Relaxed structures: C4H6N2O4

Hydrostatic pressure was applied to C4H6N2O4. The atoms and the lattice relaxed at each pressure.

C4H6N2O4 (P-1), relaxed in r2SCAN+D3(BJ):
{"group": "P-1", "cell": {"a": 5.457, "b": 7.02, "c": 8.114, "alpha": 68.89, "beta": 86.62, "gamma": 73.97}, "sites": [["C", "2i", 0.118, 0.2161, 0.4356], ["C", "2i", 0.164, 0.2433, 0.9117], ["C", "2i", 0.4096, 0.4022, 0.2938], ["C", "2i", 0.4966, 0.6042, 0.2519], ["H", "2i", 0.0471, 0.7567, 0.4863], ["H", "2i", 0.0706, 0.1959, 0.3155], ["H", "2i", 0.1618, 0.9538, 0.9102], ["H", "2i", 0.2298, 0.5233, 0.8928], ["H", "2i", 0.2679, 0.0786, 0.5128], ["H", "2i", 0.4071, 0.0583, 0.7971], ["N", "2i", 0.249, 0.0734, 0.8678], ["N", "2i", 0.2994, 0.3971, 0.8526], ["O", "2i", 0.0258, 0.724, 0.9998], ["O", "2i", 0.2064, 0.4051, 0.3889], ["O", "2i", 0.3923, 0.7424, 0.3104], ["O", "2i", 0.4774, 0.7401, 0.7562]]}

C4H6N2O4 (P-1), relaxed in rVV10:
{"group": "P-1", "cell": {"a": 5.495, "b": 7.068, "c": 8.111, "alpha": 68.77, "beta": 86.39, "gamma": 73.76}, "sites": [["C", "2i", 0.1157, 0.214, 0.4379], ["C", "2i", 0.1647, 0.2426, 0.9132], ["C", "2i", 0.4106, 0.4004, 0.2952], ["C", "2i", 0.4965, 0.6027, 0.252], ["H", "2i", 0.0498, 0.7576, 0.4834], ["H", "2i", 0.0685, 0.1947, 0.3167], ["H", "2i", 0.1633, 0.953, 0.9098], ["H", "2i", 0.2267, 0.5243, 0.8946], ["H", "2i", 0.2657, 0.076, 0.5157], ["H", "2i", 0.4087, 0.059, 0.7955], ["N", "2i", 0.2506, 0.073, 0.8679], ["N", "2i", 0.299, 0.3977, 0.8539], ["O", "2i", 0.026, 0.7263, 0.9962], ["O", "2i", 0.2046, 0.4042, 0.3905], ["O", "2i", 0.3911, 0.742, 0.3111], ["O", "2i", 0.4745, 0.7438, 0.7538]]}

C4H6N2O4 (P-1), relaxed in r2SCAN+D3(BJ)-ATM:
{"group": "P-1", "cell": {"a": 5.465, "b": 7.033, "c": 8.154, "alpha": 69.06, "beta": 86.55, "gamma": 74.01}, "sites": [["C", "2i", 0.1189, 0.2176, 0.4349], ["C", "2i", 0.1638, 0.2432, 0.9116], ["C", "2i", 0.4105, 0.4029, 0.2932], ["C", "2i", 0.4973, 0.6045, 0.2515], ["H", "2i", 0.0461, 0.7547, 0.4874], ["H", "2i", 0.0717, 0.1966, 0.3158], ["H", "2i", 0.162, 0.9542, 0.9101], ["H", "2i", 0.2294, 0.5228, 0.8928], ["H", "2i", 0.2683, 0.0808, 0.5117], ["H", "2i", 0.4067, 0.0585, 0.7973], ["N", "2i", 0.2489, 0.0735, 0.8678], ["N", "2i", 0.299, 0.3968, 0.8527], ["O", "2i", 0.0256, 0.7241, 0.0001], ["O", "2i", 0.2074, 0.4061, 0.3881], ["O", "2i", 0.3932, 0.7424, 0.31], ["O", "2i", 0.4768, 0.7394, 0.7565]]}

C4H6N2O4 (P-1), at 1 GPa, relaxed in r2SCAN+D3(BJ):
{"group": "P-1", "cell": {"a": 5.344, "b": 6.946, "c": 7.979, "alpha": 68.98, "beta": 88.03, "gamma": 73.74}, "sites": [["C", "2i", 0.1158, 0.2123, 0.4367], ["C", "2i", 0.1649, 0.2424, 0.9117], ["C", "2i", 0.4052, 0.4032, 0.2945], ["C", "2i", 0.4916, 0.6073, 0.2517], ["H", "2i", 0.051, 0.7618, 0.4848], ["H", "2i", 0.0658, 0.1929, 0.3138], ["H", "2i", 0.1587, 0.9513, 0.909], ["H", "2i", 0.234, 0.5234, 0.8936], ["H", "2i", 0.2728, 0.0732, 0.5157], ["H", "2i", 0.4081, 0.0542, 0.7967], ["N", "2i", 0.2479, 0.0711, 0.8669], ["N", "2i", 0.3035, 0.3954, 0.8534], ["O", "2i", 0.0268, 0.7228, 0.9994], ["O", "2i", 0.2013, 0.4047, 0.3908], ["O", "2i", 0.3868, 0.7479, 0.3102], ["O", "2i", 0.4798, 0.7403, 0.7563]]}

C4H6N2O4 (P-1), at 1 GPa, relaxed in rVV10:
{"group": "P-1", "cell": {"a": 5.397, "b": 7.005, "c": 7.98, "alpha": 68.58, "beta": 87.5, "gamma": 73.46}, "sites": [["C", "2i", 0.1136, 0.2097, 0.4388], ["C", "2i", 0.1653, 0.2421, 0.9129], ["C", "2i", 0.4062, 0.401, 0.2957], ["C", "2i", 0.4918, 0.6049, 0.2521], ["H", "2i", 0.0534, 0.7638, 0.4817], ["H", "2i", 0.0643, 0.1924, 0.3144], ["H", "2i", 0.1606, 0.9512, 0.9085], ["H", "2i", 0.2304, 0.5244, 0.8954], ["H", "2i", 0.2698, 0.0695, 0.5182], ["H", "2i", 0.4098, 0.0563, 0.7945], ["N", "2i", 0.2495, 0.0717, 0.8666], ["N", "2i", 0.3024, 0.3965, 0.8544], ["O", "2i", 0.0273, 0.7252, 0.996], ["O", "2i", 0.2001, 0.4028, 0.3928], ["O", "2i", 0.3858, 0.7461, 0.3112], ["O", "2i", 0.4775, 0.7435, 0.7548]]}

C4H6N2O4 (P-1), at 1 GPa, relaxed in r2SCAN+D3(BJ)-ATM:
{"group": "P-1", "cell": {"a": 5.353, "b": 6.959, "c": 8.008, "alpha": 69.01, "beta": 87.9, "gamma": 73.72}, "sites": [["C", "2i", 0.1163, 0.2136, 0.4364], ["C", "2i", 0.1648, 0.2423, 0.9119], ["C", "2i", 0.406, 0.4036, 0.2942], ["C", "2i", 0.4922, 0.6073, 0.2513], ["H", "2i", 0.0504, 0.7601, 0.4852], ["H", "2i", 0.0665, 0.1937, 0.3144], ["H", "2i", 0.1589, 0.9518, 0.909], ["H", "2i", 0.2335, 0.5231, 0.8938], ["H", "2i", 0.2728, 0.0749, 0.5153], ["H", "2i", 0.4078, 0.0548, 0.7967], ["N", "2i", 0.2478, 0.0715, 0.8669], ["N", "2i", 0.303, 0.3953, 0.8537], ["O", "2i", 0.0266, 0.7231, 0.9993], ["O", "2i", 0.2021, 0.4054, 0.3902], ["O", "2i", 0.3875, 0.7476, 0.3097], ["O", "2i", 0.4791, 0.74, 0.7562]]}

C4H6N2O4 (P-1), at 2 GPa, relaxed in r2SCAN+D3(BJ):
{"group": "P-1", "cell": {"a": 5.278, "b": 6.891, "c": 7.873, "alpha": 68.87, "beta": 88.83, "gamma": 73.56}, "sites": [["C", "2i", 0.1136, 0.2093, 0.4377], ["C", "2i", 0.1656, 0.242, 0.912], ["C", "2i", 0.4021, 0.4033, 0.2955], ["C", "2i", 0.4881, 0.6089, 0.2519], ["H", "2i", 0.0545, 0.766, 0.4833], ["H", "2i", 0.0624, 0.1911, 0.3124], ["H", "2i", 0.1564, 0.9497, 0.9083], ["H", "2i", 0.2368, 0.5241, 0.8941], ["H", "2i", 0.2748, 0.0685, 0.5182], ["H", "2i", 0.4086, 0.052, 0.7961], ["N", "2i", 0.247, 0.0699, 0.8663], ["N", "2i", 0.3063, 0.3946, 0.854], ["O", "2i", 0.0274, 0.7219, 0.9988], ["O", "2i", 0.1975, 0.4039, 0.3926], ["O", "2i", 0.3831, 0.7514, 0.3102], ["O", "2i", 0.4815, 0.7411, 0.7558]]}

C4H6N2O4 (P-1), at 2 GPa, relaxed in rVV10:
{"group": "P-1", "cell": {"a": 5.324, "b": 6.95, "c": 7.887, "alpha": 68.62, "beta": 88.38, "gamma": 73.27}, "sites": [["C", "2i", 0.1123, 0.2071, 0.4393], ["C", "2i", 0.1659, 0.2415, 0.9129], ["C", "2i", 0.403, 0.402, 0.2963], ["C", "2i", 0.4881, 0.6073, 0.252], ["H", "2i", 0.0558, 0.7677, 0.4807], ["H", "2i", 0.0613, 0.1909, 0.3127], ["H", "2i", 0.1582, 0.9496, 0.9074], ["H", "2i", 0.2335, 0.5245, 0.8961], ["H", "2i", 0.2734, 0.0656, 0.5195], ["H", "2i", 0.4102, 0.0536, 0.7939], ["N", "2i", 0.2485, 0.0703, 0.8657], ["N", "2i", 0.3054, 0.3952, 0.855], ["O", "2i", 0.028, 0.7242, 0.9958], ["O", "2i", 0.1965, 0.4027, 0.3942], ["O", "2i", 0.382, 0.7503, 0.311], ["O", "2i", 0.4793, 0.7433, 0.7551]]}

C4H6N2O4 (P-1), at 2 GPa, relaxed in r2SCAN+D3(BJ)-ATM:
{"group": "P-1", "cell": {"a": 5.284, "b": 6.901, "c": 7.9, "alpha": 68.91, "beta": 88.72, "gamma": 73.51}, "sites": [["C", "2i", 0.1143, 0.2105, 0.4374], ["C", "2i", 0.1655, 0.2418, 0.9121], ["C", "2i", 0.4028, 0.4039, 0.2951], ["C", "2i", 0.4886, 0.6092, 0.2515], ["H", "2i", 0.0536, 0.7644, 0.4837], ["H", "2i", 0.0631, 0.1919, 0.3128], ["H", "2i", 0.1565, 0.9501, 0.9081], ["H", "2i", 0.2364, 0.5235, 0.8944], ["H", "2i", 0.2753, 0.07, 0.5177], ["H", "2i", 0.4083, 0.0523, 0.7961], ["N", "2i", 0.247, 0.07, 0.8663], ["N", "2i", 0.3059, 0.3943, 0.8543], ["O", "2i", 0.0272, 0.7223, 0.9986], ["O", "2i", 0.1983, 0.4047, 0.392], ["O", "2i", 0.3835, 0.7514, 0.3098], ["O", "2i", 0.481, 0.7405, 0.7561]]}

C4H6N2O4 (P-1), at 3 GPa, relaxed in r2SCAN+D3(BJ):
{"group": "P-1", "cell": {"a": 5.225, "b": 6.843, "c": 7.795, "alpha": 68.8, "beta": 89.45, "gamma": 73.33}, "sites": [["C", "2i", 0.1125, 0.2074, 0.4382], ["C", "2i", 0.1662, 0.2413, 0.9121], ["C", "2i", 0.3995, 0.4044, 0.2961], ["C", "2i", 0.4852, 0.6112, 0.2519], ["H", "2i", 0.0566, 0.7689, 0.4824], ["H", "2i", 0.0602, 0.1905, 0.3109], ["H", "2i", 0.1542, 0.9483, 0.9073], ["H", "2i", 0.2395, 0.524, 0.8948], ["H", "2i", 0.2774, 0.0651, 0.5196], ["H", "2i", 0.4088, 0.0497, 0.7954], ["N", "2i", 0.2461, 0.0687, 0.8655], ["N", "2i", 0.3088, 0.3934, 0.8547], ["O", "2i", 0.0278, 0.7212, 0.9982], ["O", "2i", 0.1947, 0.404, 0.394], ["O", "2i", 0.3799, 0.7553, 0.31], ["O", "2i", 0.4831, 0.7408, 0.756]]}

C4H6N2O4 (P-1), at 3 GPa, relaxed in rVV10:
{"group": "P-1", "cell": {"a": 5.273, "b": 6.904, "c": 7.807, "alpha": 68.61, "beta": 89.03, "gamma": 73.15}, "sites": [["C", "2i", 0.1109, 0.205, 0.4397], ["C", "2i", 0.1665, 0.2411, 0.9129], ["C", "2i", 0.4005, 0.4026, 0.297], ["C", "2i", 0.4854, 0.609, 0.2522], ["H", "2i", 0.058, 0.7708, 0.4799], ["H", "2i", 0.059, 0.1898, 0.3112], ["H", "2i", 0.1564, 0.9482, 0.9067], ["H", "2i", 0.2359, 0.5249, 0.8964], ["H", "2i", 0.2754, 0.0623, 0.5209], ["H", "2i", 0.4107, 0.0516, 0.7935], ["N", "2i", 0.2478, 0.0692, 0.8651], ["N", "2i", 0.3076, 0.3945, 0.8554], ["O", "2i", 0.0285, 0.7234, 0.9955], ["O", "2i", 0.1936, 0.4024, 0.3956], ["O", "2i", 0.379, 0.7537, 0.3109], ["O", "2i", 0.4809, 0.7434, 0.755]]}

C4H6N2O4 (P-1), at 3 GPa, relaxed in r2SCAN+D3(BJ)-ATM:
{"group": "P-1", "cell": {"a": 5.232, "b": 6.852, "c": 7.815, "alpha": 68.85, "beta": 89.36, "gamma": 73.33}, "sites": [["C", "2i", 0.1129, 0.2083, 0.4381], ["C", "2i", 0.1661, 0.2412, 0.9122], ["C", "2i", 0.4001, 0.4046, 0.2958], ["C", "2i", 0.4857, 0.6112, 0.2516], ["H", "2i", 0.0559, 0.7676, 0.4826], ["H", "2i", 0.0607, 0.1909, 0.3114], ["H", "2i", 0.1545, 0.9485, 0.9074], ["H", "2i", 0.239, 0.5237, 0.8949], ["H", "2i", 0.2774, 0.0664, 0.5193], ["H", "2i", 0.4087, 0.05, 0.7955], ["N", "2i", 0.2462, 0.0688, 0.8657], ["N", "2i", 0.3084, 0.3933, 0.8548], ["O", "2i", 0.0276, 0.7215, 0.9981], ["O", "2i", 0.1954, 0.4046, 0.3936], ["O", "2i", 0.3803, 0.7551, 0.3097], ["O", "2i", 0.4827, 0.7405, 0.7561]]}
